Relaxed structures: NbSiC2

One point defect at a time was put into NbSiC2: C vacancy (site 4 of 6); Nb vacancy (site 1 of 3). The perfect cell has 48 atoms. Its lattice was held, and the atoms relaxed.

A neutral C vacancy (site 4 of 6) in NbSiC2 (P3m1), 48-atom cell, relaxed in PBEsol (VASP):
{"group": "P3m1", "cell": {"a": 6.414, "c": 16.35}, "sites": [["C", "1a", 0, 0, 0.543], ["C", "1b", "1/3", "2/3", 0.3912], ["C", "1b", "1/3", "2/3", 0.8837], ["C", "1c", "2/3", "1/3", 0.0266], ["C", "1c", "2/3", "1/3", 0.6976], ["C", "3d", 0.0127, 0.5063, 0.2045], ["C", "3d", 0.1658, 0.3317, 0.0319], ["C", "3d", 0.1666, 0.3333, 0.6968], ["C", "3d", 0.3296, 0.1648, 0.3904], ["C", "3d", 0.3303, 0.1651, 0.8797], ["C", "3d", 0.5003, 0.0005, 0.5428], ["Nb", "1a", 0, 0, 0.3295], ["Nb", "1c", "2/3", "1/3", 0.1596], ["Nb", "1c", "2/3", "1/3", 0.8296], ["Nb", "3d", 0.0015, 0.5008, 0.333], ["Nb", "3d", 0.1454, 0.2908, 0.1699], ["Nb", "3d", 0.1683, 0.3366, 0.8284], ["Si", "1a", 0, 0, 0.6613], ["Si", "1b", "1/3", "2/3", 0.003], ["Si", "1b", "1/3", "2/3", 0.5066], ["Si", "3d", 0.3296, 0.1648, 0.0013], ["Si", "3d", 0.3328, 0.1664, 0.506], ["Si", "3d", 0.5001, 0.0002, 0.6617]]}

A neutral Nb vacancy (site 1 of 3) in NbSiC2 (P3m1), 48-atom cell, relaxed in PBEsol (VASP):
{"group": "P3m1", "cell": {"a": 6.414, "c": 16.35}, "sites": [["C", "1a", 0, 0, 0.0255], ["C", "1a", 0, 0, 0.6873], ["C", "1b", "1/3", "2/3", 0.2111], ["C", "1b", "1/3", "2/3", 0.5457], ["C", "1c", "2/3", "1/3", 0.3932], ["C", "1c", "2/3", "1/3", 0.8803], ["C", "3d", 0.0007, 0.5004, 0.0269], ["C", "3d", 0.1664, 0.3327, 0.8769], ["C", "3d", 0.1678, 0.3357, 0.3943], ["C", "3d", 0.3311, 0.1656, 0.213], ["C", "3d", 0.3353, 0.1676, 0.5445], ["C", "3d", 0.5001, 0.0001, 0.6986], ["Nb", "1a", 0, 0, 0.1578], ["Nb", "1b", "1/3", "2/3", 0.3376], ["Nb", "3d", 0.0036, 0.5018, 0.8303], ["Nb", "3d", 0.3326, 0.1663, 0.3393], ["Nb", "3d", 0.5007, 0.0014, 0.16], ["Si", "1b", "1/3", "2/3", 0.6643], ["Si", "1c", "2/3", "1/3", 0.5086], ["Si", "1c", "2/3", "1/3", 0.9979], ["Si", "3d", 0.1659, 0.3318, 0.9919], ["Si", "3d", 0.1666, 0.3333, 0.5096], ["Si", "3d", 0.3305, 0.1653, 0.6641]]}
